Relaxed structures: Hf2TaIr

One point defect at a time was put into Hf2TaIr: Ir vacancy; Ta-on-Ir antisite. The perfect cell has 32 atoms. Its lattice was held, and the atoms relaxed.

Hf2TaIr (P4/mmm), relaxed in PBEsol:
{"group": "P4/mmm", "cell": {"a": 3.252, "c": 6.854}, "sites": [["Hf", "2g", 0, 0, 0.2645], ["Ir", "1d", 0.5, 0.5, 0.5], ["Ta", "1c", 0.5, 0.5, 0]]}

Hf2TaIr (P4/mmm), relaxed in r2SCAN+SOC:
{"group": "P4/mmm", "cell": {"a": 3.261, "c": 6.962}, "sites": [["Hf", "2g", 0, 0, 0.2656], ["Ir", "1d", 0.5, 0.5, 0.5], ["Ta", "1c", 0.5, 0.5, 0]]}

A neutral Ir vacancy in Hf2TaIr (P4/mmm), 32-atom cell, relaxed in r2SCAN:
{"group": "I4/mmm", "cell": {"a": 9.235, "c": 13.911}, "sites": [["Hf", "16n", 0, 0.245, 0.1155], ["Hf", "16n", 0, 0.2521, 0.3833], ["Ir", "2b", 0, 0, 0.5], ["Ir", "4c", 0, 0.5, 0], ["Ir", "8h", 0.2494, 0.2494, 0.5], ["Ta", "4d", 0, 0.5, 0.25], ["Ta", "4e", 0, 0, 0.2533], ["Ta", "8f", 0.25, 0.25, 0.25]]}

A neutral Ir vacancy in Hf2TaIr (P4/mmm), 32-atom cell, relaxed in PBEsol:
{"group": "I4/mmm", "cell": {"a": 9.197, "c": 13.708}, "sites": [["Hf", "16n", 0, 0.245, 0.1159], ["Hf", "16n", 0, 0.2522, 0.3824], ["Ir", "2b", 0, 0, 0.5], ["Ir", "4c", 0, 0.5, 0], ["Ir", "8h", 0.2485, 0.2485, 0.5], ["Ta", "4d", 0, 0.5, 0.25], ["Ta", "4e", 0, 0, 0.2535], ["Ta", "8f", 0.25, 0.25, 0.25]]}

A neutral Ta-on-Ir antisite in Hf2TaIr (P4/mmm), 32-atom cell, relaxed in r2SCAN:
{"group": "I4/mmm", "cell": {"a": 9.235, "c": 13.911}, "sites": [["Hf", "16n", 0, 0.2484, 0.3821], ["Hf", "16n", 0, 0.2552, 0.117], ["Ir", "2b", 0, 0, 0.5], ["Ir", "4c", 0, 0.5, 0], ["Ir", "8h", 0.2486, 0.2486, 0.5], ["Ta", "2a", 0, 0, 0], ["Ta", "4d", 0, 0.5, 0.25], ["Ta", "4e", 0, 0, 0.2438], ["Ta", "8f", 0.25, 0.25, 0.25]]}

A neutral Ta-on-Ir antisite in Hf2TaIr (P4/mmm), 32-atom cell, relaxed in PBEsol:
{"group": "I4/mmm", "cell": {"a": 9.197, "c": 13.708}, "sites": [["Hf", "16n", 0, 0.2483, 0.3815], ["Hf", "16n", 0, 0.2552, 0.1179], ["Ir", "2b", 0, 0, 0.5], ["Ir", "4c", 0, 0.5, 0], ["Ir", "8h", 0.2491, 0.2491, 0.5], ["Ta", "2a", 0, 0, 0], ["Ta", "4d", 0, 0.5, 0.25], ["Ta", "4e", 0, 0, 0.2438], ["Ta", "8f", 0.25, 0.25, 0.25]]}

A neutral Ta-on-Ir antisite in Hf2TaIr (P4/mmm), 32-atom cell, relaxed in r2SCAN+SOC:
{"group": "I4/mmm", "cell": {"a": 9.224, "c": 13.924}, "sites": [["Hf", "16n", 0, 0.2484, 0.3821], ["Hf", "16n", 0, 0.2551, 0.117], ["Ir", "2b", 0, 0, 0.5], ["Ir", "4c", 0, 0.5, 0], ["Ir", "8h", 0.2487, 0.2487, 0.5], ["Ta", "2a", 0, 0, 0], ["Ta", "4d", 0, 0.5, 0.25], ["Ta", "4e", 0, 0, 0.244], ["Ta", "8f", 0.25, 0.25, 0.25]]}
